Relaxed structures: In2GaSb3

In In2GaSb3, every Sb atom was replaced by P or As. Each began in the structure of In2GaSb3, and the atoms and the lattice relaxed within its symmetry.

In2GaAs3 (C2221), relaxed in PBE (VASP):
{"group": "C222_1", "cell": {"a": 6.057, "b": 18.086, "c": 6.037}, "sites": [["As", "4a", 0.2296, 0.5, 0.5], ["As", "8c", 0.2399, 0.3377, 0.0172], ["Ga", "4b", 0, 0.4197, 0.25], ["In", "4b", 0, 0.0825, 0.25], ["In", "4b", 0, 0.2523, 0.75]]}

In2GaAs3 (C2221), held on the lattice of In2GaSb3, relaxed in PBE (VASP):
{"group": "C222_1", "cell": {"a": 6.508, "b": 19.442, "c": 6.492}, "sites": [["As", "4a", 0.2311, 0.5, 0.5], ["As", "8c", 0.2403, 0.337, 0.013], ["Ga", "4b", 0, 0.4186, 0.25], ["In", "4b", 0, 0.0819, 0.25], ["In", "4b", 0, 0.2507, 0.75]]}
